Crystal record: CsKPtC2 (P2/c)

CsKPtC2 was derived from Cs2PtC2 (P-3m1) by making a 2 + 2 superlattice of Cs and K (11-20) planes.

We optimised the atoms and lattice with plane-wave r2SCAN in VASP, keeping the symmetry. We then ran the hybrid HSE06@PBE (GPAW) on the result. For comparison we relaxed it with PBEsol (VASP) and the machine-learned potential PET-OMAD-S.

Computing times, on virtual CPUs of a shared server
Method | k-points | One run
r2SCAN (VASP) | 4×2×2 | not given
r2SCAN (GPAW) | 4×2×2 | 16 min on 8 CPUs
PBEsol (VASP) | 4×2×2 | not given
HSE06@PBE (GPAW) | 3×1×1 | 70 s on 4 CPUs
PET-OMAD-S | n/a | under 1 s on 1 CPU
One run is the wall time to compute the 20-atom cell from scratch, at fixed geometry with those k-points, plus any analysis of its bands, orbitals and charges, which differs between methods.

Spin-orbit coupling is left out of the properties listed below, though the crystal holds Pt. The formation energy's elemental references include diamond-cubic C.

{"space_group": "P2/c (No. 13)", "abc_angstrom": [5.224, 10.851, 9.354], "angles": [90, 90.14, 90], "sites": [["C", "4g", 0.3788, 0.3917, 0.2484], ["C", "4g", 0.379, 0.1454, 0.7518], ["K", "4g", 0.279, 0.6198, 0.4197], ["Cs", "4g", 0.2711, 0.1281, 0.4129], ["Pt", "2e", 0, 0.3907, 0.25], ["Pt", "2e", 0, 0.1444, 0.75]]}

Property | r2SCAN | HSE06@PBE | PBEsol | PET-OMAD-S
Band gap (eV) | 1.22 | 1.93 | 1.07 | n/a
Formation energy (eV/atom) | −0.210 | n/a | −0.030 | −0.036
Volume per atom (Å³) | 26.52 | n/a | 25.78 | 25.66
Bulk modulus (GPa) | n/a | n/a | n/a | 40
Harmonic-mean electron mass (m_e) | 0.348 | n/a | 0.321 | n/a

In r2SCAN the gap is nearly direct in this ordered cell; the valence edge is mainly Pt d; the conduction edge is mainly Pt p and C p.

At 0 K, PET-OMAD-S finds no imaginary vibration in a supercell of 40 atoms.